Relaxed structures: LuScSi2O7

One point defect at a time was put into LuScSi2O7: O vacancy (site 3 of 4); Si vacancy; Lu interstitial. The perfect cell has 33 atoms. Its lattice was held, and the atoms relaxed.

A neutral O vacancy (site 3 of 4) in LuScSi2O7 (C2), 33-atom cell, relaxed in r2SCAN:
{"group": "C2", "cell": {"a": 12.585, "b": 8.64, "c": 7.285, "beta": 94.12}, "sites": [["Lu", "2a", 0, 0.6371, 0], ["Lu", "4c", 0.1704, 0.1382, 0.6711], ["O", "4c", 0.0018, 0.1773, 0.7785], ["O", "4c", 0.0153, 0.4844, 0.7623], ["O", "4c", 0.0453, 0.8312, 0.185], ["O", "4c", 0.112, 0.3311, 0.4967], ["O", "4c", 0.1542, 0.9855, 0.9072], ["O", "4c", 0.1599, 0.6741, 0.4531], ["O", "4c", 0.1645, 0.3634, 0.1638], ["O", "4c", 0.1661, 0.9775, 0.4467], ["O", "4c", 0.1683, 0.6764, 0.891], ["O", "4c", 0.2265, 0.3347, 0.8347], ["Sc", "2a", 0, 0.0187, 0], ["Sc", "4c", 0.17, 0.5176, 0.6676], ["Si", "4c", 0.0618, 0.3353, 0.2847], ["Si", "4c", 0.0845, 0.8292, 0.4058], ["Si", "4c", 0.2307, 0.8359, 0.9506]]}

A neutral O vacancy (site 3 of 4) in LuScSi2O7 (C2), 33-atom cell, relaxed in PBE:
{"group": "C2", "cell": {"a": 12.705, "b": 8.732, "c": 7.33, "beta": 93.98}, "sites": [["Lu", "2a", 0, 0.6387, 0], ["Lu", "4c", 0.1699, 0.1391, 0.671], ["O", "4c", 0.0018, 0.1771, 0.7796], ["O", "4c", 0.0153, 0.484, 0.764], ["O", "4c", 0.0454, 0.8315, 0.1855], ["O", "4c", 0.1115, 0.3315, 0.4969], ["O", "4c", 0.1539, 0.9852, 0.9064], ["O", "4c", 0.1595, 0.6739, 0.4553], ["O", "4c", 0.1648, 0.3627, 0.1641], ["O", "4c", 0.1657, 0.9773, 0.4488], ["O", "4c", 0.1681, 0.6764, 0.8908], ["O", "4c", 0.2267, 0.3352, 0.8343], ["Sc", "2a", 0, 0.0182, 0], ["Sc", "4c", 0.169, 0.5173, 0.6679], ["Si", "4c", 0.0616, 0.335, 0.284], ["Si", "4c", 0.0845, 0.8292, 0.4072], ["Si", "4c", 0.2302, 0.8358, 0.9503]]}

A neutral Si vacancy in LuScSi2O7 (C2), 33-atom cell, spin-polarized, relaxed in r2SCAN:
32
Lattice="-5.6231 0 -4.6313 -4.3392 -4.3202 4.5571 -4.3392 4.3202 4.5571" pbc="T T T"
O -6.246 -0.66 -2.886
Si -7.553 -0.127 -1.996
O -3.978 -0.02 -1.266
O -7.362 1.242 -1.206
O -8.065 -1.324 -1.021
Sc -6.488 2.685 -0.121
Lu -6.661 -2.646 0.025
Lu -10.196 1.891 0.192
O -8.643 -2.606 0.922
O -8.258 2.494 0.868
O -5.244 -1.233 1.004
O -5.212 1.42 0.972
O -9.557 0.088 1.232
O -2.827 -0.011 1.282
Si -5.555 0.12 1.883
O -7.129 0.044 2.222
Si -8.695 0.084 2.608
O -11.46 0.005 3.243
O -4.781 0.189 3.315
O -5.613 -2.952 3.505
O -8.964 -1.228 3.526
O -9.021 1.386 3.534
O -5.981 3.026 3.58
Lu -7.624 -2.603 4.482
Sc -4.404 -1.484 4.539
Sc -7.799 2.677 4.537
O -6.259 -1.284 5.522
O -6.609 1.323 5.635
O -10.534 -0.006 5.828
Si -6.693 -0.055 6.504
O -8.213 -0.384 6.995
Si -9.78 -0.04 7.251

A neutral Si vacancy in LuScSi2O7 (C2), 33-atom cell, spin-polarized, relaxed in PBE:
32
Lattice="-5.6526 0 -4.6661 -4.3743 -4.366 4.6063 -4.3743 4.366 4.6063" pbc="T T T"
O -6.251 -0.762 -2.879
Si -7.536 -0.164 -2.023
O -3.927 -0.023 -1.254
O -7.234 1.218 -1.253
O -8.121 -1.326 -1.017
Sc -6.516 2.718 -0.117
Lu -6.727 -2.678 0.04
O -8.323 2.463 0.696
O -8.697 -2.575 0.933
O -5.302 -1.235 1.02
O -5.235 1.45 1.002
O -2.858 -0.002 1.328
O -9.647 0.094 1.274
Si -5.598 0.135 1.911
O -7.187 0.084 2.238
Si -8.757 0.098 2.651
O -11.545 0.011 3.291
O -4.83 0.193 3.362
O -5.653 -2.978 3.562
O -9.003 -1.227 3.581
O -9.09 1.416 3.579
O -6.057 3.067 3.633
Lu -7.681 -2.634 4.542
Sc -4.444 -1.489 4.6
Sc -7.889 2.714 4.605
Lu -4.661 1.906 4.903
O -6.322 -1.297 5.595
O -6.72 1.33 5.707
O -10.617 -0.002 5.903
Si -6.773 -0.059 6.585
O -8.296 -0.405 7.097
Si -9.871 -0.034 7.349

A neutral Lu interstitial in LuScSi2O7 (C2), 33-atom cell, spin-polarized, relaxed in r2SCAN:
34
Lattice="-5.6231 0 -4.6313 -4.3392 -4.3202 4.5571 -4.3392 4.3202 4.5571" pbc="T T T"
Si -4.73 0.17 -2.565
Si -7.777 0.014 -1.909
O -6.174 0.427 -1.846
O -8.275 1.448 -1.364
O -3.72 -0.07 -1.314
O -8.034 -1.274 -0.977
Sc -6.541 2.297 -0.576
Lu -6.729 -2.784 -0.133
O -8.727 -2.936 0.98
O -5.424 -1.443 0.953
O -5.26 1.249 1.013
O -2.635 -0.213 1.212
O -9.506 -0.128 1.247
O -9.055 3.097 1.214
Si -5.581 -0.119 1.836
O -7.151 0.053 2.241
Lu -7.151 2.368 2.241
Si -8.72 -0.119 2.647
O -4.796 -0.128 3.236
O -11.666 -0.213 3.271
O -5.246 3.097 3.268
O -5.575 -2.936 3.503
O -8.878 -1.443 3.529
O -9.041 1.249 3.47
Lu -7.572 -2.784 4.616
Sc -4.339 -1.63 4.557
Lu -4.339 1.695 4.557
Sc -7.76 2.297 5.059
O -6.268 -1.274 5.46
O -10.582 -0.07 5.797
O -6.027 1.448 5.847
O -8.128 0.427 6.329
Si -6.525 0.014 6.392
Si -9.571 0.17 7.048

A neutral Lu interstitial in LuScSi2O7 (C2), 33-atom cell, spin-polarized, relaxed in PBE:
34
Lattice="-5.6526 0 -4.6661 -4.3743 -4.366 4.6063 -4.3743 4.366 4.6063" pbc="T T T"
Si -4.763 0.174 -2.6
Si -7.833 0.006 -1.909
O -6.218 0.437 -1.874
O -3.745 -0.057 -1.336
O -8.314 1.45 -1.333
O -8.072 -1.297 -0.972
Sc -6.569 2.316 -0.592
Lu -6.773 -2.822 -0.112
O -8.792 -2.974 0.979
O -5.466 -1.456 0.977
O -5.3 1.261 1.013
O -2.685 -0.221 1.237
O -9.121 3.125 1.24
O -9.57 -0.123 1.272
Si -5.618 -0.111 1.858
O -7.201 0.08 2.273
Lu -7.201 2.409 2.273
Si -8.783 -0.111 2.688
O -11.716 -0.221 3.31
O -4.832 -0.123 3.274
O -5.28 3.125 3.307
O -9.101 1.261 3.534
O -5.61 -2.974 3.567
O -8.935 -1.456 3.57
Sc -4.374 -1.639 4.606
Lu -4.374 1.71 4.606
Lu -7.628 -2.822 4.658
Sc -7.832 2.316 5.139
O -6.329 -1.297 5.518
O -10.656 -0.057 5.883
O -6.087 1.45 5.88
O -8.183 0.437 6.42
Si -6.568 0.006 6.455
Si -9.638 0.174 7.147
